Relaxed structures: TiIr3

In TiIr3, one Ti atom in 8 was replaced by Cr or Pt. All runs used one cell of 32 atoms, in which the atoms and the lattice relaxed.

Cr substituting for Ti in TiIr3 (Pm-3m), 1 in 8, relaxed in r2SCAN (our DFT code):
{"group": "Pm-3m", "cell": {"a": 7.686}, "sites": [["Cr", "1a", 0, 0, 0], ["Ir", "12i", 0, 0.2463, 0.2463], ["Ir", "12j", 0.2496, 0.2496, 0.5], ["Ti", "1b", 0.5, 0.5, 0.5], ["Ti", "3c", 0, 0.5, 0.5], ["Ti", "3d", 0, 0, 0.5]]}

Cr substituting for Ti in TiIr3 (Pm-3m), 1 in 8, relaxed in PBEsol (our DFT code):
{"group": "Pm-3m", "cell": {"a": 7.651}, "sites": [["Cr", "1a", 0, 0, 0], ["Ir", "12i", 0, 0.2465, 0.2465], ["Ir", "12j", 0.2496, 0.2496, 0.5], ["Ti", "1b", 0.5, 0.5, 0.5], ["Ti", "3c", 0, 0.5, 0.5], ["Ti", "3d", 0, 0, 0.5]]}

Cr substituting for Ti in TiIr3 (Pm-3m), 1 in 8, relaxed in r2SCAN+rVV10 (our DFT code):
{"group": "Pm-3m", "cell": {"a": 7.665}, "sites": [["Cr", "1a", 0, 0, 0], ["Ir", "12i", 0, 0.2464, 0.2464], ["Ir", "12j", 0.2495, 0.2495, 0.5], ["Ti", "1b", 0.5, 0.5, 0.5], ["Ti", "3c", 0, 0.5, 0.5], ["Ti", "3d", 0, 0, 0.5]]}

Cr substituting for Ti in TiIr3 (Pm-3m), 1 in 8, relaxed in TM (VASP):
{"group": "Pm-3m", "cell": {"a": 7.665}, "sites": [["Cr", "1a", 0, 0, 0], ["Ir", "12i", 0, 0.2464, 0.2464], ["Ir", "12j", 0.2495, 0.2495, 0.5], ["Ti", "1b", 0.5, 0.5, 0.5], ["Ti", "3c", 0, 0.5, 0.5], ["Ti", "3d", 0, 0, 0.5]]}

Cr substituting for Ti in TiIr3 (Pm-3m), 1 in 8, relaxed in HSE06 (our DFT code):
{"group": "Pm-3m", "cell": {"a": 7.652}, "sites": [["Cr", "1a", 0, 0, 0], ["Ir", "12i", 0, 0.2462, 0.2462], ["Ir", "12j", 0.2495, 0.2495, 0.5], ["Ti", "1b", 0.5, 0.5, 0.5], ["Ti", "3c", 0, 0.5, 0.5], ["Ti", "3d", 0, 0, 0.5]]}

Pt substituting for Ti in TiIr3 (Pm-3m), 1 in 8, relaxed in r2SCAN (our DFT code):
{"group": "Pm-3m", "cell": {"a": 7.709}, "sites": [["Ir", "12i", 0, 0.2493, 0.2493], ["Ir", "12j", 0.2507, 0.2507, 0.5], ["Pt", "1a", 0, 0, 0], ["Ti", "1b", 0.5, 0.5, 0.5], ["Ti", "3c", 0, 0.5, 0.5], ["Ti", "3d", 0, 0, 0.5]]}

Pt substituting for Ti in TiIr3 (Pm-3m), 1 in 8, relaxed in PBEsol (our DFT code):
{"group": "Pm-3m", "cell": {"a": 7.674}, "sites": [["Ir", "12i", 0, 0.2496, 0.2496], ["Ir", "12j", 0.2505, 0.2505, 0.5], ["Pt", "1a", 0, 0, 0], ["Ti", "1b", 0.5, 0.5, 0.5], ["Ti", "3c", 0, 0.5, 0.5], ["Ti", "3d", 0, 0, 0.5]]}

Pt substituting for Ti in TiIr3 (Pm-3m), 1 in 8, relaxed in r2SCAN+rVV10 (our DFT code):
{"group": "Pm-3m", "cell": {"a": 7.687}, "sites": [["Ir", "12i", 0, 0.2494, 0.2494], ["Ir", "12j", 0.2506, 0.2506, 0.5], ["Pt", "1a", 0, 0, 0], ["Ti", "1b", 0.5, 0.5, 0.5], ["Ti", "3c", 0, 0.5, 0.5], ["Ti", "3d", 0, 0, 0.5]]}

Pt substituting for Ti in TiIr3 (Pm-3m), 1 in 8, relaxed in TM (VASP):
{"group": "Pm-3m", "cell": {"a": 7.689}, "sites": [["Ir", "12i", 0, 0.2493, 0.2493], ["Ir", "12j", 0.2505, 0.2505, 0.5], ["Pt", "1a", 0, 0, 0], ["Ti", "1b", 0.5, 0.5, 0.5], ["Ti", "3c", 0, 0.5, 0.5], ["Ti", "3d", 0, 0, 0.5]]}

Pt substituting for Ti in TiIr3 (Pm-3m), 1 in 8, relaxed in HSE06 (our DFT code):
{"group": "Pm-3m", "cell": {"a": 7.676}, "sites": [["Ir", "12i", 0, 0.2488, 0.2488], ["Ir", "12j", 0.2509, 0.2509, 0.5], ["Pt", "1a", 0, 0, 0], ["Ti", "1b", 0.5, 0.5, 0.5], ["Ti", "3c", 0, 0.5, 0.5], ["Ti", "3d", 0, 0, 0.5]]}
